Magnetic moments of NaMnHf2F11 (C2/m)

The starting structure is that of NaZr2TiF11 (C2/m), with Ti replaced by Mn, and Zr replaced by Hf.

Method
VASP relaxed the atoms and the lattice in PBE+U, with PBE PAW potentials (F, Na_pv, Mn_pv, Hf_pv), a 520 eV cutoff, Gaussian smearing of 0.05 eV, U = 3.9 eV on Mn d and 4×4×3 k-points along the computed cell's own vectors. r2SCAN was run once at that geometry, with no U, from the same starting spins. The spins are collinear and spin–orbit coupling is left out, so no moment has an orbital part. An atom's moment is the part within a sphere round it, so the atoms' moments needn't add up to the cell's. In a test, such moments on V to Ni lay typically 0.2 to 0.4 μB from measured ordered moments.

Computing times, on virtual CPUs of a shared Intel Xeon server
Method | k-points | Work | Runs | Total CPU time
PBE+U (VASP) | 4×4×3 | 1 cell of 15 atoms, relaxed | 2 | 17 min
r2SCAN (VASP) | 4×4×3 | 1 cell of 15 atoms, fixed geometry | 1 | 41 min
A total includes any relaxation, mostly from another method's geometry, and further runs for band edges, spin states, other properties or references, whose cells and meshes can differ.

The PBE+U formation energy is against the pure elements, each relaxed by the same method but with no U on Mn. It includes the fitted corrections of Wang et al. (2021) that the Materials Project uses: −0.462 eV for each F and −1.668 eV for each Mn. In a test on known compounds, such values lay typically 0.05 eV per atom from measured enthalpies, and over 0.18 in one case of ten. It doesn't show whether the crystal is stable against other compounds.

Structure
The crystal is monoclinic, C2/m (No. 12), with a = 9.273 Å, b = 6.894 Å, c = 7.826 Å, β = 115.8°. These and the sites are of the conventional cell, and the computed one has 15 atoms.

Element | Site | Position | Spin moment in PBE+U (μB) | Spin moment in r2SCAN (μB)
F | 8j | 0.0113, 0.2125, 0.3053 | 0.02 | 0.02
F | 2d | 0, 1/2, 1/2 | 0.00 | 0.00
F | 4g | 0, 0.3333, 0 | 0.00 | 0.00
F | 4i | 0.2564, 0, 0.6496 | 0.02 | 0.02
F | 4i | 0.2682, 0, 0.1117 | 0.00 | 0.00
Na | 2a | 0, 0, 0 | 0.00 | 0.00
Mn | 2c | 0, 0, 1/2 | 4.69 | 4.65
Hf | 4i | 0.5024, 0, 0.2333 | 0.01 | 0.02

Results
Net spin moment of the 15-atom cell: PBE+U gives 5.00 μB, r2SCAN gives 5.00 μB
Formation energy: PBE+U gives −3.838 eV/atom
Volume: PBE+U gives 15.02 Å³ per atom

In PBE+U the state given has parallel spins, and a gap at the computed k-points. Its spins started with sizes of 5 μB on Mn. The crystal was relaxed from a start with parallel spins. No other order was tried, so the true one is left open. The relaxation kept the symmetry of the atoms and their starting spins. Any distortions of under 0.02 Å were then averaged out.